Crystal record: InGaAlP3 (P3m1)

The starting structure is that of AlP (F-43m), with 1/3 of the Al replaced by In and 1/3 of the Al replaced by Ga in one ordered arrangement.

How was it computed?
PBEsol: plane-wave DFT (our DFT code), gave the structure
G0W0@PBE: many-body GW (VASP), at the PBEsol geometry
PET-OMat-S: machine-learned potential, relaxed for itself

Computing times, on virtual CPUs of a shared Intel Xeon (Granite Rapids) server
Method | k-points | One run
PBEsol (our DFT code) | 8×8×3 | 32 s on 1 CPU
r2SCAN (our DFT code) | 8×8×3 | 20 s on 1 CPU
HSE06@PBE (GPAW) | 4×4×2 | not given
G0W0@PBE (VASP) | 4×4×1 | not given
PET-OMat-S | n/a | under 1 s on 1 CPU
One run is the wall time to compute the 6-atom cell from scratch, at fixed geometry with those k-points, plus any analysis of its bands, orbitals and charges, which differs between methods.

The G0W0@PBE gap is rough, as its k-mesh is coarse. The formation energy's elemental references include orthorhombic P.

What does the calculation predict?
Band gap (eV): PBEsol gives 1.08, G0W0@PBE gives 1.89
Formation energy (eV/atom): PBEsol gives −0.371, PET-OMat-S gives −0.399
Volume per atom (Å³): PBEsol gives 21.92, PET-OMat-S gives 22.64
Bulk modulus (GPa): PBEsol gives 78, PET-OMat-S gives 71
Harmonic-mean electron mass (m_e): PBEsol gives 0.126
Harmonic-mean hole mass (m_e): PBEsol gives 0.24

In PBEsol the gap is direct; the valence edge is mainly P p; the conduction edge is mainly Ga s and P s.

What is known of its stability?
At 0 K, PBEsol finds no imaginary vibration at the zone centre.

Where are the atoms?
The crystal is trigonal (P3m1). Its primitive cell in extended XYZ format, in Å:
6
Lattice="-1.9761 3.4227 0 -1.9761 -3.4227 0 0 0 9.7245" pbc="T T T"
Al -1.976 -1.141 6.551
P -1.976 1.141 0.683
P -1.976 -1.141 4.2
P 0 0 7.293
Ga 0 0 9.658
In -1.976 1.141 3.219

Al has 4 P at 2.35 to 2.40 Å; In has 4 P at 2.48 to 2.54 Å; Ga has 4 P at 2.37 to 2.40 Å.